Crystal record: ZrV2N (P4/nmm)

This crystal was built from ZrTa2N (P4/nmm) by replacing Ta by V.

We optimised the atoms and lattice with plane-wave r2SCAN in our DFT code, keeping the symmetry. For comparison we relaxed it with PBEsol (our DFT code).

Computing times, on virtual CPUs of a shared AMD EPYC server
Method | k-points | One run
r2SCAN (our DFT code) | 11×11×3 | 28 s on 1 CPU
PBEsol (our DFT code) | 11×11×3 | 16 s on 1 CPU
rSCAN (GPAW) | 11×11×3 | not given
MS-B86bl (VASP) | 11×11×3 | not given
HSE06 (our DFT code) | 9×9×3 | 30 s on 4 CPUs
PBEsol+DMFT (w2dynamics) | 12×12×4 | not given
One run is the wall time to compute the 8-atom cell from scratch, at fixed geometry with those k-points, plus any analysis of its bands, orbitals and charges, which differs between methods. DMFT's k-points and times are for primitive cells, which can have fewer atoms, and one run covers its bands and all the iterations of its loop.

The resistivity is only the part that phonons cause in a perfect, ordered crystal, by the Boltzmann equation with harmonic phonons and no thermal expansion. In tests, half of 74 compounds measured 1.1 to 2 times r2SCAN's value, or 1.2 to 2.1 times PBEsol's, in part from their defects. A quarter measured more, carbides often several times as much, and a few about a third less than was computed. With a mean free path under about 3 nm a real metal's resistivity begins to saturate. That is left out, and may be why PBEsol puts titanium's and vanadium's about 25% high. The mean over directions is the inverse of the mean conductivity, and is near a polycrystal's value.

The crystal is tetragonal (P4/nmm). Its primitive cell in POSCAR format:
ZrV2N
1.0
3.2043 0 0
0 3.2043 0
0 0 10.1461
N Zr V
2 2 4
Direct
0.5 0 0.8896
0 0.5 0.1104
0.5 0 0.1142
0 0.5 0.8858
0.5 0 0.4253
0 0.5 0.5747
0.5 0 0.6918
0 0.5 0.3082

Property | Method and value
Formation energy (eV/atom) | r2SCAN gives −0.971, PBEsol gives −0.951
Volume per atom (Å³) | r2SCAN gives 13.02, PBEsol gives 12.74
Resistivity from phonons at 300 K (mean over directions), in μΩ cm | PBEsol gives 48.8
Bulk modulus (GPa) | PBEsol gives 220

It has no band gap in r2SCAN, and the states at the Fermi level are mainly V d. It has none in HSE06 either. Dynamical mean-field theory (PBEsol+DMFT in w2dynamics; U = 5.8 eV and J = 0.64 eV on V d; a static U of 6 eV on N p) describes the paramagnet at 600 K. Such results depend on U and J, and some true Mott insulators stay metals. The paramagnet is a Fermi liquid. It has a mass enhancement of 1.4 and no large unscreened d moment.

At 0 K, r2SCAN finds an imaginary vibration in a supercell of 256 atoms, which may only come from too few k-points, though PBEsol finds no imaginary vibration in a supercell of 256 atoms.